Co2Ni2Mn (R-3m)

Co2Ni2Mn was modelled from Co2Ni2Cu (R-3m; itself made from Co by substitution) by replacing Cu by Mn.

How was it computed?
Structure relaxed by PBEsol in a DFT program. Relaxed separately: the machine-learned potential PET-OMat-S.

Computing times, on virtual CPUs of a shared Intel Xeon (Granite Rapids) server
Method | k-points | One run
PBEsol | 18×18×18 | 2.6 min on 8 CPUs
PET-OMat-S | n/a | under 1 s on 1 CPU
One run is the wall time to compute the 5-atom cell from scratch, at fixed geometry with those k-points, plus any analysis of its bands, orbitals and charges, which differs between methods.

The density of states is a broadened average over interpolated bands, and can be 20% or more from the value at the Fermi level itself. The formation energy's elemental references include antiferromagnetic fcc Mn. The spins were started parallel, and another order may lie lower.

Where are the atoms?
The crystal is trigonal (R-3m). Its primitive cell in POSCAR format:
Co2Ni2Mn
1.0
-1.2169 2.1077 0
-2.4338 0 0
1.2169 -0.7026 9.9563
Co Ni Mn
2 2 1
Direct
0.3988 0.3988 0.1963
0.6012 0.6012 0.8037
0.7995 0.7995 0.3985
0.2005 0.2005 0.6015
0 0 0

What is known of its stability?
At 0 K, PET-OMat-S finds no imaginary vibration in a supercell of 80 atoms. In PBEsol it is unstable against its elements.

What does the calculation predict?
Property | Method and value
Formation energy (eV/atom) | PBEsol gives 0.034, PET-OMat-S gives 0.037
Spin moment per atom (μB) | PBEsol gives 0.44
Volume per atom (Å³) | PBEsol gives 10.21, PET-OMat-S gives 10.84
Bulk modulus (GPa) | PET-OMat-S gives 132
Density of states at E_F (states/eV per atom) | PBEsol gives 1.63

It has no band gap in PBEsol, and the states at the Fermi level are mainly Co d and Ni d.